Computed properties of RbBiF4 (R-3m)

This crystal was built from KBiF4 (R-3m; itself made from SrF2 by substitution) by replacing K by Rb.

Structure relaxed by r2SCAN in the program VASP. Also run on that structure: the hybrid HSE06@PBE (GPAW). Relaxed separately: PBEsol (GPAW) and the machine-learned potential SevenNet-l3i5.

Computing times, on virtual CPUs of a shared Intel Xeon server
Method | k-points | One run
r2SCAN (VASP) | 7×7×7 | not given
PBEsol (GPAW) | 7×7×7 | 3.7 min on 2 CPUs
SCAN (GPAW) | 7×7×7 | 6.9 min on 4 CPUs
HSE06@PBE (GPAW) | 4×4×4 | 6.8 min on 2 CPUs
SevenNet-l3i5 | n/a | under 1 s on 1 CPU
One run is the wall time to compute the 6-atom cell from scratch, at fixed geometry with those k-points, plus any analysis of its bands, orbitals and charges, which differs between methods.

Spin-orbit coupling is left out of the properties listed below, though the crystal holds Bi.

The crystal is trigonal, R-3m (No. 166, hexagonal axes), with a = 4.165 Å, c = 21.897 Å. Its sites are F 6c (0, 0, 0.1453), 6c (0, 0, 0.3979); Rb 3a (0, 0, 0); Bi 3b (0, 0, 1/2). Rb has 8 F at 2.79 to 3.18 Å; Bi has 8 F at 2.24 to 2.45 Å.

Property | Method and value
Band gap (eV) | r2SCAN gives 5.22, HSE06@PBE gives 6.14, PBEsol gives 4.60
Formation energy (eV/atom) | r2SCAN gives −2.764, PBEsol gives −2.561, SevenNet-l3i5 gives −2.632
Volume per atom (Å³) | r2SCAN gives 18.28, PBEsol gives 18.13, SevenNet-l3i5 gives 18.89
Bulk modulus (GPa) | SevenNet-l3i5 gives 42
Harmonic-mean hole mass (m_e) | r2SCAN gives 2.79
Shear modulus (GPa) | SevenNet-l3i5 gives 18
Debye temperature from elasticity (K) | SevenNet-l3i5 gives 230

In r2SCAN the gap is direct; the valence edge is mainly F p and Bi s; the conduction edge is mainly Bi p and F p. Local-orbital LDA in the program SIESTA disagrees on the bulk modulus, giving 62 GPa.

At 0 K, r2SCAN finds no imaginary vibration at the zone centre, though SevenNet-l3i5 finds it unstable, with imaginary vibration at the zone centre (down to 70i cm⁻¹).